Relaxed structures: VMo4Si10

A uniaxial stress strained VMo4Si10 along [001]. Positive strain is tensile. The atoms and the rest of the lattice relaxed, so that the only stress is the imposed one.

VMo4Si10 (I4/mmm), relaxed in SCAN (VASP):
{"group": "I4/mmm", "cell": {"a": 3.174, "c": 39.169}, "sites": [["Mo", "4e", 0, 0, 0.1999], ["Mo", "4e", 0, 0, 0.4003], ["Si", "4e", 0, 0, 0.0656], ["Si", "4e", 0, 0, 0.1323], ["Si", "4e", 0, 0, 0.2672], ["Si", "4e", 0, 0, 0.3334], ["Si", "4e", 0, 0, 0.4682], ["V", "2a", 0, 0, 0]]}

VMo4Si10 (I4/mmm), -1.6% uniaxial strain along [001], relaxed in PBEsol (VASP):
{"group": "I4/mmm", "cell": {"a": 3.185, "c": 38.469}, "sites": [["Mo", "4e", 0, 0, 0.1998], ["Mo", "4e", 0, 0, 0.4005], ["Si", "4e", 0, 0, 0.0652], ["Si", "4e", 0, 0, 0.1323], ["Si", "4e", 0, 0, 0.267], ["Si", "4e", 0, 0, 0.3336], ["Si", "4e", 0, 0, 0.4682], ["V", "2a", 0, 0, 0]]}

VMo4Si10 (I4/mmm), -0.8% uniaxial strain along [001], relaxed in PBEsol (VASP):
{"group": "I4/mmm", "cell": {"a": 3.18, "c": 38.781}, "sites": [["Mo", "4e", 0, 0, 0.1998], ["Mo", "4e", 0, 0, 0.4005], ["Si", "4e", 0, 0, 0.0653], ["Si", "4e", 0, 0, 0.1323], ["Si", "4e", 0, 0, 0.267], ["Si", "4e", 0, 0, 0.3336], ["Si", "4e", 0, 0, 0.4683], ["V", "2a", 0, 0, 0]]}

VMo4Si10 (I4/mmm), +0.8% uniaxial strain along [001], relaxed in PBEsol (VASP):
{"group": "I4/mmm", "cell": {"a": 3.171, "c": 39.407}, "sites": [["Mo", "4e", 0, 0, 0.1999], ["Mo", "4e", 0, 0, 0.4004], ["Si", "4e", 0, 0, 0.0654], ["Si", "4e", 0, 0, 0.1322], ["Si", "4e", 0, 0, 0.2671], ["Si", "4e", 0, 0, 0.3335], ["Si", "4e", 0, 0, 0.4683], ["V", "2a", 0, 0, 0]]}

VMo4Si10 (I4/mmm), +1.6% uniaxial strain along [001], relaxed in PBEsol (VASP):
{"group": "I4/mmm", "cell": {"a": 3.166, "c": 39.72}, "sites": [["Mo", "4e", 0, 0, 0.1999], ["Mo", "4e", 0, 0, 0.4003], ["Si", "4e", 0, 0, 0.0655], ["Si", "4e", 0, 0, 0.1322], ["Si", "4e", 0, 0, 0.2671], ["Si", "4e", 0, 0, 0.3335], ["Si", "4e", 0, 0, 0.4684], ["V", "2a", 0, 0, 0]]}

VMo4Si10 (I4/mmm), +1.6% uniaxial strain along [001], relaxed in SCAN (VASP):
{"group": "I4/mmm", "cell": {"a": 3.165, "c": 39.797}, "sites": [["Mo", "4e", 0, 0, 0.2001], ["Mo", "4e", 0, 0, 0.3999], ["Si", "4e", 0, 0, 0.066], ["Si", "4e", 0, 0, 0.1324], ["Si", "4e", 0, 0, 0.2672], ["Si", "4e", 0, 0, 0.333], ["Si", "4e", 0, 0, 0.4682], ["V", "2a", 0, 0, 0]]}

VMo4Si10 (I4/mmm), +1.6% uniaxial strain along [001], other dimensions held, relaxed in PBEsol (VASP):
{"group": "I4/mmm", "cell": {"a": 3.176, "c": 39.72}, "sites": [["Mo", "4e", 0, 0, 0.1999], ["Mo", "4e", 0, 0, 0.4003], ["Si", "4e", 0, 0, 0.0656], ["Si", "4e", 0, 0, 0.1322], ["Si", "4e", 0, 0, 0.2671], ["Si", "4e", 0, 0, 0.3334], ["Si", "4e", 0, 0, 0.4684], ["V", "2a", 0, 0, 0]]}
